Tetragonal PtRhB2 from first principles

This crystal was modelled from PtB (I4/mmm) by replacing 50% of the Pt by Rh in an ordered pattern.

r2SCAN: meta-GGA DFT (our DFT code), gave the structure
HSE06: hybrid DFT (our DFT code), relaxed for itself
PBEsol: plane-wave DFT (our DFT code), relaxed for itself
r2SCAN+D3(BJ)+SOC: meta-GGA DFT (our DFT code), relaxed for itself

Computing times, on virtual CPUs of a shared Intel Xeon server
Method | k-points | One run
r2SCAN (our DFT code) | 13×13×13 | 3 min on 1 CPU
r2SCAN (VASP) | 13×13×13 | not given
PBEsol (our DFT code) | 13×13×13 | 1.8 min on 1 CPU
OFR2 (VASP) | 13×13×13 | not given
r2SCAN+D3(BJ)+SOC (our DFT code) | 13×13×13 | 4.2 min on 2 CPUs
HSE06 (our DFT code) | 11×11×11 | 1.8 min on 6 CPUs
PBEsol+DMFT (w2dynamics) | 18×18×18 | not given
One run is the wall time to compute the 4-atom cell from scratch, at fixed geometry with those k-points, plus any analysis of its bands, orbitals and charges, which differs between methods. DMFT's k-points and times are for primitive cells, which can have fewer atoms, and one run covers its bands and all the iterations of its loop.

The Fermi velocity is from interpolated bands, which at times puts it 10 to 20% too low. HSE06 tends to make a metal's bands too wide and its moments too large, so a GGA is often nearer to measurement. The density of states is a broadened average over interpolated bands, and can be 20% or more from the value at the Fermi level itself.

Property | Method and value
Formation energy (eV/atom) | r2SCAN gives −0.111, HSE06 gives −0.135, PBEsol gives −0.032, r2SCAN+D3(BJ)+SOC gives −0.054
Volume per atom (Å³) | r2SCAN gives 13.38, HSE06 gives 13.27, PBEsol gives 13.22, r2SCAN+D3(BJ)+SOC gives 13.21
Density of states at E_F (states/eV per atom) | r2SCAN gives 0.44, HSE06 gives 0.32, PBEsol gives 0.48, r2SCAN+D3(BJ)+SOC gives 0.46
Highest phonon at Γ (cm⁻¹) | r2SCAN gives 801, HSE06 gives 806, PBEsol gives 791
Mean Fermi velocity (10⁵ m/s) | r2SCAN gives 5.1, HSE06 gives 6.9, PBEsol gives 4.8, r2SCAN+D3(BJ)+SOC gives 4.9

It has no band gap in r2SCAN. It has none in HSE06 either. Dynamical mean-field theory (PBEsol+DMFT in w2dynamics; U = 4.5 eV and J = 0.67 eV on Rh d) describes the paramagnet at 600 K. Such results depend on U and J. The paramagnet is a Fermi liquid. It has a mass enhancement of 1.1 and no large unscreened d moment.

At 0 K, r2SCAN finds no imaginary vibration at the zone centre, though PBEsol finds it unstable against strain.

{"space_group": "I-4m2 (No. 119)", "abc_angstrom": [3.783, 3.783, 7.479], "angles": [90, 90, 90], "sites": [["B", "4e", 0, 0, 0.1153], ["Pt", "2d", 0.5, 0, 0.25], ["Rh", "2c", 0, 0.5, 0.25]]}